Relaxed structures: ZnTe

In ZnTe, a fraction x of the Te atoms was replaced by Se. Every composition used one cell of 8 atoms with 4 of these sites, and the atoms and the lattice relaxed.

Zn4Te3Se (P-43m), relaxed in PBE+D3(BJ) (CP2K):
{"group": "P-43m", "cell": {"a": 6.005}, "sites": [["Se", "1b", 0.5, 0.5, 0.5], ["Te", "3d", 0, 0, 0.5], ["Zn", "4e", 0.2579, 0.2579, 0.2579]]}

Zn2TeSe (P-4m2), relaxed in PBE+D3(BJ) (GPAW):
{"group": "P-4m2", "cell": {"a": 4.155, "c": 5.851}, "sites": [["Se", "1d", 0, 0, 0.5], ["Te", "1b", 0.5, 0.5, 0], ["Zn", "2g", 0, 0.5, 0.7321]]}
